Relaxed structures: CaIn2S4

In CaIn2S4, every In atom was replaced by Al, Ga or Bi. Each began in the structure of CaIn2S4, and the atoms and the lattice relaxed within its symmetry.

CaIn2S4 (I422), unstable to distortion according to a learned potential, relaxed in MS2 (VASP):
{"group": "I422", "cell": {"a": 7.288, "c": 6.419}, "sites": [["Ca", "2b", 0, 0, 0.5], ["In", "4c", 0, 0.5, 0], ["S", "8j", 0.1835, 0.3165, 0.75]]}

CaAl2S4 (I422), relaxed in MS2 (VASP):
{"group": "I422", "cell": {"a": 7.21, "c": 5.886}, "sites": [["Al", "4c", 0, 0.5, 0], ["Ca", "2b", 0, 0, 0.5], ["S", "8j", 0.1673, 0.3327, 0.75]]}

CaGa2S4 (I422), relaxed in PBEsol (VASP):
{"group": "I422", "cell": {"a": 7.098, "c": 5.91}, "sites": [["Ca", "2b", 0, 0, 0.5], ["Ga", "4c", 0, 0.5, 0], ["S", "8j", 0.1738, 0.3262, 0.75]]}

CaGa2S4 (I422), relaxed in MS2 (VASP):
{"group": "I422", "cell": {"a": 7.211, "c": 5.915}, "sites": [["Ca", "2b", 0, 0, 0.5], ["Ga", "4c", 0, 0.5, 0], ["S", "8j", 0.1699, 0.3301, 0.75]]}

CaBi2S4 (I422), unstable to distortion according to a learned potential, relaxed in PBEsol (VASP):
{"group": "I422", "cell": {"a": 7.071, "c": 6.917}, "sites": [["Bi", "4c", 0, 0.5, 0], ["Ca", "2b", 0, 0, 0.5], ["S", "8j", 0.2115, 0.2885, 0.75]]}

CaBi2S4 (I422), unstable to distortion according to a learned potential, relaxed in MS2 (VASP):
{"group": "I422", "cell": {"a": 7.175, "c": 6.935}, "sites": [["Bi", "4c", 0, 0.5, 0], ["Ca", "2b", 0, 0, 0.5], ["S", "8j", 0.2083, 0.2917, 0.75]]}

CaBi2S4 (I422), held on the lattice of CaIn2S4, relaxed in r2SCAN (VASP):
{"group": "I422", "cell": {"a": 7.31, "c": 6.456}, "sites": [["Bi", "4c", 0, 0.5, 0], ["Ca", "2b", 0, 0, 0.5], ["S", "8j", 0.2109, 0.2891, 0.75]]}

CaBi2S4 (I422), held on the lattice of CaIn2S4, relaxed in PBEsol (VASP):
{"group": "I422", "cell": {"a": 7.192, "c": 6.392}, "sites": [["Bi", "4c", 0, 0.5, 0], ["Ca", "2b", 0, 0, 0.5], ["S", "8j", 0.2172, 0.2828, 0.75]]}

CaBi2S4 (I422), held on the lattice of CaIn2S4, relaxed in MS2 (VASP):
{"group": "I422", "cell": {"a": 7.288, "c": 6.42}, "sites": [["Bi", "4c", 0, 0.5, 0], ["Ca", "2b", 0, 0, 0.5], ["S", "8j", 0.2134, 0.2866, 0.75]]}
